Hg8N4I3Cl (P-3m1)

This crystal was modelled from Hg2NBr (P63/mmc) by replacing Br by Cl, then replacing 75% of the Cl by I in an ordered pattern.

Our DFT code relaxed the cell in HSE06, with our DFT code's soft PAW datasets, plane waves to 420 eV, Gaussian smearing of 0.02 eV. A copy was also relaxed with r2SCAN (our DFT code) and the machine-learned potential PET-OMat-S.

Computing times, on virtual CPUs of a shared AMD EPYC server
Method | k-points | One run
HSE06 (our DFT code) | 4×4×2 | 96 s on 4 CPUs
r2SCAN (our DFT code) | 4×4×2 | 58 s on 1 CPU
DD-RSH-CAM (VASP) | 2×2×1 | not given
PET-OMat-S | n/a | under 1 s on 1 CPU
One run is the wall time to compute the 16-atom cell from scratch, at fixed geometry with those k-points, plus any analysis of its bands, orbitals and charges, which differs between methods. One run of DD-RSH-CAM (VASP) leaves out the run for its permittivity.

Spin-orbit coupling is left out of the properties listed below, though the crystal holds Hg and I. The formation energy's elemental references include the I2 molecule.

Method | Band gap (eV) | Formation energy (eV/atom) | Volume per atom (Å³) | Bulk modulus (GPa)
HSE06 | 1.69 | 0.190 | 27.97 | n/a
r2SCAN | 0.97 | 0.134 | 28.04 | n/a
PET-OMat-S | n/a | 0.188 | 29.43 | 47

In HSE06 the gap is indirect. The hybrid DD-RSH-CAM in the program VASP disagrees on the band gap, giving 2.17 eV. Local-orbital PBEsol in the program SIESTA disagrees on the formation energy, giving 0.001 eV/atom.

At 0 K, PBEsol in our DFT code finds it unstable, with imaginary vibration at the zone centre (down to 42i cm⁻¹). In HSE06 it is unstable against its elements.

data_Hg8N4I3Cl
_symmetry_space_group_name_H-M 'P-3m1'
_symmetry_Int_Tables_number 164
_cell_length_a 6.707
_cell_length_b 6.707
_cell_length_c 11.487
_cell_angle_alpha 90
_cell_angle_beta 90
_cell_angle_gamma 120
loop_
_atom_site_label
_atom_site_fract_x
_atom_site_fract_y
_atom_site_fract_z
N1 0.3333 0.6667 0.0714
N2 0.3333 0.6667 0.4305
I1 0 0 0
Cl1 0 0 0.5
I2 0.6667 0.3333 0.2498
Hg1 0.3333 0.6667 0.2507
Hg2 0 0.5 0
Hg3 0 0.5 0.5